Relaxed structures: BaAg2Te2

Films of BaAg2Te2 with (010) faces were cut to different thicknesses. Each has the bulk's composition, and bare surfaces. The in-plane lattice was held at the bulk's, and all atoms relaxed.

BaAg2Te2 (Pnma), relaxed in PBEsol:
{"group": "Pnma", "cell": {"a": 10.808, "b": 4.576, "c": 11.627}, "sites": [["Ag", "4c", 0.0587, 0.25, 0.9148], ["Ag", "4c", 0.0604, 0.25, 0.4534], ["Ba", "4c", 0.2414, 0.75, 0.6923], ["Te", "4c", 0.0264, 0.75, 0.3124], ["Te", "4c", 0.1827, 0.75, 0.9812]]}

The (010) surface of BaAg2Te2 (Pnma), 4.6 Å film, relaxed in PBEsol:
20
Lattice="11.6269 0 0 0 10.8091 0 0 0 15.2878" pbc="T T F"
Te 5.352 3.674 6.012
Te 0.462 9.078 6.012
Te 9.622 5.182 6.257
Te 7.818 10.586 6.257
Ag 5.421 1.151 7.01
Ag 0.392 6.556 7.01
Ag 10.361 0.244 7.132
Ag 7.08 5.648 7.132
Ba 2.326 2.735 7.241
Ba 3.487 8.139 7.241
Ba 8.139 2.67 8.047
Ba 9.301 8.074 8.047
Ag 4.547 5.161 8.156
Ag 1.266 10.565 8.156
Ag 11.235 4.254 8.278
Ag 6.206 9.658 8.278
Te 3.809 0.223 9.031
Te 2.005 5.627 9.031
Te 11.165 1.731 9.276
Te 6.275 7.135 9.276

The (010) surface of BaAg2Te2 (Pnma), 6.9 Å film, relaxed in PBEsol:
30
Lattice="11.6269 0 0 0 10.8091 0 0 0 17.5756" pbc="T T F"
Te 5.193 3.775 6.09
Te 0.621 9.18 6.09
Te 9.778 5.072 6.392
Te 7.662 10.477 6.392
Ba 1.993 3.036 6.658
Ba 3.821 8.44 6.658
Ag 5.516 1.304 7.129
Ag 7.197 5.391 7.077
Ag 0.297 6.708 7.129
Ag 10.243 10.796 7.077
Te 3.456 0.303 8.788
Te 11.451 1.78 8.788
Ba 8.247 2.51 8.788
Ag 4.955 4.106 8.788
Ag 11.069 4.605 8.788
Te 2.358 5.708 8.788
Te 5.989 7.184 8.788
Ba 9.193 7.915 8.788
Ag 0.858 9.511 8.788
Ag 6.372 10.01 8.788
Ag 5.516 1.304 10.447
Ag 0.297 6.708 10.447
Ag 7.197 5.391 10.498
Ag 10.243 10.796 10.498
Ba 1.993 3.036 10.918
Ba 3.821 8.44 10.918
Te 9.778 5.072 11.184
Te 7.662 10.477 11.184
Te 5.193 3.775 11.486
Te 0.621 9.18 11.486

The (010) surface of BaAg2Te2 (Pnma), 9.2 Å film, relaxed in PBEsol:
40
Lattice="11.6269 0 0 0 10.8091 0 0 0 19.8634" pbc="T T F"
Te 5.237 3.804 5.931
Te 0.576 9.209 5.931
Te 9.596 5.161 6.457
Te 7.844 10.566 6.457
Ba 2.17 2.715 6.848
Ba 3.644 8.119 6.848
Ag 5.559 1.282 6.876
Ag 0.255 6.686 6.876
Ag 10.429 0.24 7.082
Ag 7.011 5.644 7.082
Ba 8.121 2.688 8.497
Ag 4.744 4.651 8.497
Ba 9.32 8.093 8.497
Ag 1.069 10.055 8.497
Te 3.679 0.251 8.698
Te 2.134 5.656 8.698
Ag 11.012 4.748 8.808
Ag 6.428 10.152 8.808
Te 11.39 1.938 9.036
Te 6.05 7.342 9.036
Te 5.576 3.467 10.827
Te 0.237 8.872 10.827
Ag 5.199 0.657 11.055
Ag 0.615 6.061 11.055
Te 9.492 5.153 11.166
Te 7.948 10.558 11.166
Ag 10.558 0.754 11.367
Ba 2.307 2.716 11.366
Ag 6.882 6.159 11.367
Ba 3.506 8.121 11.366
Ag 4.615 5.165 12.781
Ag 1.198 10.569 12.781
Ba 7.983 2.69 13.015
Ag 11.372 4.123 12.988
Ba 9.457 8.094 13.015
Ag 6.068 9.528 12.988
Te 3.783 0.243 13.407
Te 2.031 5.648 13.407
Te 11.051 1.6 13.932
Te 6.389 7.005 13.932
